Relaxed structures: HfC

In HfC, every C atom was replaced by N, O, Si or Ge. Each began in the structure of HfC, and the atoms and the lattice relaxed within its symmetry.

HfO (Fm-3m), unstable to distortion according to a learned potential, relaxed in PBEsol (VASP):
{"group": "Fm-3m", "cell": {"a": 4.507}, "sites": [["Hf", "4a", 0, 0, 0], ["O", "4b", 0, 0, 0.5]]}

HfSi (Fm-3m), relaxed in PBEsol (VASP):
{"group": "Fm-3m", "cell": {"a": 5.298}, "sites": [["Hf", "4a", 0, 0, 0], ["Si", "4b", 0, 0, 0.5]]}

HfGe (Fm-3m), relaxed in PBEsol (VASP):
{"group": "Fm-3m", "cell": {"a": 5.365}, "sites": [["Ge", "4b", 0, 0, 0.5], ["Hf", "4a", 0, 0, 0]]}

HfO (Fm-3m), held on the lattice of HfC, relaxed in PBEsol (VASP):
{"group": "Fm-3m", "cell": {"a": 4.605}, "sites": [["Hf", "4a", 0, 0, 0], ["O", "4b", 0, 0, 0.5]]}
